Relaxed structures: Sr2MgIn3Al4

In Sr2MgIn3Al4, one Al atom in 16 (site 1 of 3) was replaced by Ga, Cd or Sn. All runs used one cell of 40 atoms, in which the atoms and the lattice relaxed.

Sr2MgIn3Al4 (P-4m2), relaxed in r2SCAN:
{"group": "P-4m2", "cell": {"a": 4.599, "c": 11.842}, "sites": [["Al", "1c", 0.5, 0.5, 0.5], ["Al", "1d", 0, 0, 0.5], ["Al", "2g", 0, 0.5, 0.8624], ["In", "1b", 0.5, 0.5, 0], ["In", "2g", 0, 0.5, 0.6349], ["Mg", "1a", 0, 0, 0], ["Sr", "2g", 0, 0.5, 0.252]]}

Sr2MgIn3Al4 (P-4m2), relaxed in PBEsol:
{"group": "P-4m2", "cell": {"a": 4.56, "c": 11.771}, "sites": [["Al", "1c", 0.5, 0.5, 0.5], ["Al", "1d", 0, 0, 0.5], ["Al", "2g", 0, 0.5, 0.8618], ["In", "1b", 0.5, 0.5, 0], ["In", "2g", 0, 0.5, 0.6352], ["Mg", "1a", 0, 0, 0], ["Sr", "2g", 0, 0.5, 0.2525]]}

Sr2MgIn3Al4 (P-4m2), relaxed in r2SCAN+rVV10:
{"group": "P-4m2", "cell": {"a": 4.58, "c": 11.81}, "sites": [["Al", "1c", 0.5, 0.5, 0.5], ["Al", "1d", 0, 0, 0.5], ["Al", "2g", 0, 0.5, 0.8623], ["In", "1b", 0.5, 0.5, 0], ["In", "2g", 0, 0.5, 0.6352], ["Mg", "1a", 0, 0, 0], ["Sr", "2g", 0, 0.5, 0.252]]}

Sr2MgIn3Al4 (P-4m2), relaxed in HSE06:
{"group": "P-4m2", "cell": {"a": 4.607, "c": 11.852}, "sites": [["Al", "1c", 0.5, 0.5, 0.5], ["Al", "1d", 0, 0, 0.5], ["Al", "2g", 0, 0.5, 0.8623], ["In", "1b", 0.5, 0.5, 0], ["In", "2g", 0, 0.5, 0.635], ["Mg", "1a", 0, 0, 0], ["Sr", "2g", 0, 0.5, 0.2519]]}

Sr2MgIn3Al4 (P-4m2), relaxed in HSEsol:
{"group": "P-4m2", "cell": {"a": 4.557, "c": 11.76}, "sites": [["Al", "1c", 0.5, 0.5, 0.5], ["Al", "1d", 0, 0, 0.5], ["Al", "2g", 0, 0.5, 0.862], ["In", "1b", 0.5, 0.5, 0], ["In", "2g", 0, 0.5, 0.6354], ["Mg", "1a", 0, 0, 0], ["Sr", "2g", 0, 0.5, 0.252]]}

Ga substituting for Al (site 1 of 3) in Sr2MgIn3Al4 (P-4m2), 1 in 16, relaxed in r2SCAN:
{"group": "I-4m2", "cell": {"a": 9.21, "c": 23.652}, "sites": [["Al", "2d", 0, 0.5, 0.75], ["Al", "4e", 0, 0, 0.2507], ["Al", "8h", 0.2478, 0.2522, 0.75], ["Al", "8i", 0, 0.25, 0.0693], ["Al", "8i", 0, 0.2501, 0.5685], ["Ga", "2c", 0, 0.5, 0.25], ["In", "2a", 0, 0, 0], ["In", "2b", 0, 0, 0.5], ["In", "4f", 0, 0.5, 0.0005], ["In", "8i", 0, 0.2492, 0.1835], ["In", "8i", 0, 0.2506, 0.6821], ["Mg", "8g", 0.2497, 0.2497, 0], ["Sr", "8i", 0, 0.2499, 0.874], ["Sr", "8i", 0, 0.2506, 0.3731]]}

Ga substituting for Al (site 1 of 3) in Sr2MgIn3Al4 (P-4m2), 1 in 16, relaxed in PBEsol:
{"group": "I-4m2", "cell": {"a": 9.132, "c": 23.501}, "sites": [["Al", "2d", 0, 0.5, 0.75], ["Al", "4e", 0, 0, 0.2508], ["Al", "8h", 0.2478, 0.2522, 0.75], ["Al", "8i", 0, 0.25, 0.0696], ["Al", "8i", 0, 0.2503, 0.5687], ["Ga", "2c", 0, 0.5, 0.25], ["In", "2a", 0, 0, 0], ["In", "2b", 0, 0, 0.5], ["In", "4f", 0, 0.5, 0.0006], ["In", "8i", 0, 0.2492, 0.1834], ["In", "8i", 0, 0.2506, 0.6819], ["Mg", "8g", 0.2496, 0.2496, 0], ["Sr", "8i", 0, 0.2499, 0.8738], ["Sr", "8i", 0, 0.2504, 0.373]]}

Ga substituting for Al (site 1 of 3) in Sr2MgIn3Al4 (P-4m2), 1 in 16, relaxed in r2SCAN+rVV10:
{"group": "I-4m2", "cell": {"a": 9.168, "c": 23.586}, "sites": [["Al", "2d", 0, 0.5, 0.75], ["Al", "4e", 0, 0, 0.2507], ["Al", "8h", 0.2479, 0.2521, 0.75], ["Al", "8i", 0, 0.25, 0.0694], ["Al", "8i", 0, 0.2501, 0.5686], ["Ga", "2c", 0, 0.5, 0.25], ["In", "2a", 0, 0, 0], ["In", "2b", 0, 0, 0.5], ["In", "4f", 0, 0.5, 0.0005], ["In", "8i", 0, 0.2493, 0.1834], ["In", "8i", 0, 0.2506, 0.6819], ["Mg", "8g", 0.2497, 0.2497, 0], ["Sr", "8i", 0, 0.2499, 0.874], ["Sr", "8i", 0, 0.2506, 0.3731]]}

Ga substituting for Al (site 1 of 3) in Sr2MgIn3Al4 (P-4m2), 1 in 16, relaxed in HSE06:
{"group": "I-4m2", "cell": {"a": 9.225, "c": 23.679}, "sites": [["Al", "2d", 0, 0.5, 0.75], ["Al", "4e", 0, 0, 0.2508], ["Al", "8h", 0.2481, 0.2519, 0.75], ["Al", "8i", 0, 0.25, 0.0693], ["Al", "8i", 0, 0.2502, 0.5686], ["Ga", "2c", 0, 0.5, 0.25], ["In", "2a", 0, 0, 0], ["In", "2b", 0, 0, 0.5], ["In", "4f", 0, 0.5, 0.0005], ["In", "8i", 0, 0.2489, 0.1833], ["In", "8i", 0, 0.2506, 0.6821], ["Mg", "8g", 0.2498, 0.2498, 0], ["Sr", "8i", 0, 0.25, 0.8741], ["Sr", "8i", 0, 0.2503, 0.3733]]}

Ga substituting for Al (site 1 of 3) in Sr2MgIn3Al4 (P-4m2), 1 in 16, relaxed in HSEsol:
{"group": "I-4m2", "cell": {"a": 9.124, "c": 23.492}, "sites": [["Al", "2d", 0, 0.5, 0.75], ["Al", "4e", 0, 0, 0.2507], ["Al", "8h", 0.2482, 0.2518, 0.75], ["Al", "8i", 0, 0.2501, 0.0695], ["Al", "8i", 0, 0.2502, 0.5688], ["Ga", "2c", 0, 0.5, 0.25], ["In", "2a", 0, 0, 0], ["In", "2b", 0, 0, 0.5], ["In", "4f", 0, 0.5, 0.0004], ["In", "8i", 0, 0.2494, 0.1832], ["In", "8i", 0, 0.2506, 0.6819], ["Mg", "8g", 0.2498, 0.2498, 0], ["Sr", "8i", 0, 0.2499, 0.874], ["Sr", "8i", 0, 0.2504, 0.3732]]}

Cd substituting for Al (site 1 of 3) in Sr2MgIn3Al4 (P-4m2), 1 in 16, relaxed in r2SCAN:
{"group": "I-4m2", "cell": {"a": 9.204, "c": 23.788}, "sites": [["Al", "2d", 0, 0.5, 0.75], ["Al", "4e", 0, 0, 0.2502], ["Al", "8h", 0.2498, 0.2502, 0.25], ["Al", "8i", 0, 0.2489, 0.0686], ["Al", "8i", 0, 0.2499, 0.5689], ["Cd", "2c", 0, 0.5, 0.25], ["In", "2a", 0, 0, 0], ["In", "2b", 0, 0, 0.5], ["In", "4f", 0, 0.5, 0.0002], ["In", "8i", 0, 0.2448, 0.1814], ["In", "8i", 0, 0.25, 0.6824], ["Mg", "8g", 0.2497, 0.2497, 0.5], ["Sr", "8i", 0, 0.2506, 0.3739], ["Sr", "8i", 0, 0.251, 0.8747]]}

Cd substituting for Al (site 1 of 3) in Sr2MgIn3Al4 (P-4m2), 1 in 16, relaxed in PBEsol:
{"group": "I-4m2", "cell": {"a": 9.11, "c": 23.68}, "sites": [["Al", "2d", 0, 0.5, 0.75], ["Al", "4e", 0, 0, 0.2503], ["Al", "8h", 0.2499, 0.2501, 0.25], ["Al", "8i", 0, 0.249, 0.069], ["Al", "8i", 0, 0.2499, 0.5692], ["Cd", "2c", 0, 0.5, 0.25], ["In", "2a", 0, 0, 0], ["In", "2b", 0, 0, 0.5], ["In", "4f", 0, 0.5, 0.0002], ["In", "8i", 0, 0.245, 0.1812], ["In", "8i", 0, 0.2501, 0.682], ["Mg", "8g", 0.2497, 0.2497, 0.5], ["Sr", "8i", 0, 0.2506, 0.3739], ["Sr", "8i", 0, 0.2509, 0.8747]]}

Cd substituting for Al (site 1 of 3) in Sr2MgIn3Al4 (P-4m2), 1 in 16, relaxed in r2SCAN+rVV10:
{"group": "I-4m2", "cell": {"a": 9.163, "c": 23.719}, "sites": [["Al", "2d", 0, 0.5, 0.75], ["Al", "4e", 0, 0, 0.2502], ["Al", "8h", 0.2498, 0.2502, 0.25], ["Al", "8i", 0, 0.2489, 0.0687], ["Al", "8i", 0, 0.2498, 0.569], ["Cd", "2c", 0, 0.5, 0.25], ["In", "2a", 0, 0, 0], ["In", "2b", 0, 0, 0.5], ["In", "4f", 0, 0.5, 0.0002], ["In", "8i", 0, 0.245, 0.1813], ["In", "8i", 0, 0.2501, 0.6823], ["Mg", "8g", 0.2497, 0.2497, 0.5], ["Sr", "8i", 0, 0.2507, 0.3738], ["Sr", "8i", 0, 0.251, 0.8746]]}

Cd substituting for Al (site 1 of 3) in Sr2MgIn3Al4 (P-4m2), 1 in 16, relaxed in HSE06:
{"group": "I-4m2", "cell": {"a": 9.213, "c": 23.831}, "sites": [["Al", "2d", 0, 0.5, 0.75], ["Al", "4e", 0, 0, 0.2503], ["Al", "8h", 0.2497, 0.2503, 0.25], ["Al", "8i", 0, 0.2488, 0.0686], ["Al", "8i", 0, 0.2499, 0.5689], ["Cd", "2c", 0, 0.5, 0.25], ["In", "2a", 0, 0, 0], ["In", "2b", 0, 0, 0.5], ["In", "4f", 0, 0.5, 0.0002], ["In", "8i", 0, 0.2446, 0.1812], ["In", "8i", 0, 0.25, 0.6823], ["Mg", "8g", 0.2497, 0.2497, 0.5], ["Sr", "8i", 0, 0.2506, 0.3743], ["Sr", "8i", 0, 0.2511, 0.8749]]}

Cd substituting for Al (site 1 of 3) in Sr2MgIn3Al4 (P-4m2), 1 in 16, relaxed in HSEsol:
{"group": "I-4m2", "cell": {"a": 9.117, "c": 23.63}, "sites": [["Al", "2d", 0, 0.5, 0.75], ["Al", "4e", 0, 0, 0.2502], ["Al", "8h", 0.2496, 0.2504, 0.25], ["Al", "8i", 0, 0.2489, 0.0688], ["Al", "8i", 0, 0.2499, 0.5691], ["Cd", "2c", 0, 0.5, 0.25], ["In", "2a", 0, 0, 0], ["In", "2b", 0, 0, 0.5], ["In", "4f", 0, 0.5, 0.0001], ["In", "8i", 0, 0.2451, 0.1812], ["In", "8i", 0, 0.2501, 0.6822], ["Mg", "8g", 0.2497, 0.2497, 0.5], ["Sr", "8i", 0, 0.2505, 0.374], ["Sr", "8i", 0, 0.251, 0.8747]]}

Sn substituting for Al (site 1 of 3) in Sr2MgIn3Al4 (P-4m2), 1 in 16, relaxed in r2SCAN:
{"group": "I-4m2", "cell": {"a": 9.253, "c": 23.709}, "sites": [["Al", "2d", 0, 0.5, 0.75], ["Al", "4e", 0, 0, 0.2536], ["Al", "8h", 0.2447, 0.2553, 0.75], ["Al", "8i", 0, 0.2496, 0.0688], ["Al", "8i", 0, 0.2503, 0.568], ["In", "2a", 0, 0, 0], ["In", "2b", 0, 0, 0.5], ["In", "4f", 0, 0.5, 0.0008], ["In", "8i", 0, 0.2358, 0.1823], ["In", "8i", 0, 0.2522, 0.6814], ["Mg", "8g", 0.2498, 0.2498, 0], ["Sn", "2c", 0, 0.5, 0.25], ["Sr", "8i", 0, 0.2501, 0.374], ["Sr", "8i", 0, 0.2527, 0.8752]]}

Sn substituting for Al (site 1 of 3) in Sr2MgIn3Al4 (P-4m2), 1 in 16, relaxed in PBEsol:
{"group": "I-4m2", "cell": {"a": 9.168, "c": 23.57}, "sites": [["Al", "2d", 0, 0.5, 0.75], ["Al", "4e", 0, 0, 0.2543], ["Al", "8h", 0.2451, 0.2549, 0.75], ["Al", "8i", 0, 0.2496, 0.069], ["Al", "8i", 0, 0.2503, 0.5681], ["In", "2a", 0, 0, 0], ["In", "2b", 0, 0, 0.5], ["In", "4f", 0, 0.5, 0.0008], ["In", "8i", 0, 0.235, 0.1822], ["In", "8i", 0, 0.2526, 0.681], ["Mg", "8g", 0.2497, 0.2497, 0], ["Sn", "2c", 0, 0.5, 0.25], ["Sr", "8i", 0, 0.2502, 0.374], ["Sr", "8i", 0, 0.2527, 0.8753]]}

Sn substituting for Al (site 1 of 3) in Sr2MgIn3Al4 (P-4m2), 1 in 16, relaxed in r2SCAN+rVV10:
{"group": "I-4m2", "cell": {"a": 9.213, "c": 23.633}, "sites": [["Al", "2d", 0, 0.5, 0.75], ["Al", "4e", 0, 0, 0.2537], ["Al", "8h", 0.2447, 0.2553, 0.75], ["Al", "8i", 0, 0.2497, 0.0688], ["Al", "8i", 0, 0.2503, 0.568], ["In", "2a", 0, 0, 0], ["In", "2b", 0, 0, 0.5], ["In", "4f", 0, 0.5, 0.0008], ["In", "8i", 0, 0.2358, 0.1822], ["In", "8i", 0, 0.2522, 0.6812], ["Mg", "8g", 0.2498, 0.2498, 0], ["Sn", "2c", 0, 0.5, 0.25], ["Sr", "8i", 0, 0.2502, 0.374], ["Sr", "8i", 0, 0.2526, 0.8752]]}

Sn substituting for Al (site 1 of 3) in Sr2MgIn3Al4 (P-4m2), 1 in 16, relaxed in HSE06:
{"group": "I-4m2", "cell": {"a": 9.262, "c": 23.739}, "sites": [["Al", "2d", 0, 0.5, 0.75], ["Al", "4e", 0, 0, 0.2537], ["Al", "8h", 0.2449, 0.2551, 0.75], ["Al", "8i", 0, 0.2495, 0.0688], ["Al", "8i", 0, 0.2504, 0.5679], ["In", "2a", 0, 0, 0], ["In", "2b", 0, 0, 0.5], ["In", "4f", 0, 0.5, 0.0009], ["In", "8i", 0, 0.236, 0.1823], ["In", "8i", 0, 0.2524, 0.6812], ["Mg", "8g", 0.2497, 0.2497, 0], ["Sn", "2c", 0, 0.5, 0.25], ["Sr", "8i", 0, 0.2499, 0.3744], ["Sr", "8i", 0, 0.2527, 0.8754]]}

Sn substituting for Al (site 1 of 3) in Sr2MgIn3Al4 (P-4m2), 1 in 16, relaxed in HSEsol:
{"group": "I-4m2", "cell": {"a": 9.165, "c": 23.543}, "sites": [["Al", "2d", 0, 0.5, 0.75], ["Al", "4e", 0, 0, 0.2538], ["Al", "8h", 0.2447, 0.2554, 0.75], ["Al", "8i", 0, 0.2496, 0.069], ["Al", "8i", 0, 0.2504, 0.5681], ["In", "2a", 0, 0, 0], ["In", "2b", 0, 0, 0.5], ["In", "4f", 0, 0.5, 0.0009], ["In", "8i", 0, 0.2362, 0.1823], ["In", "8i", 0, 0.2525, 0.6811], ["Mg", "8g", 0.2497, 0.2497, 0], ["Sn", "2c", 0, 0.5, 0.25], ["Sr", "8i", 0, 0.25, 0.3741], ["Sr", "8i", 0, 0.2525, 0.8752]]}
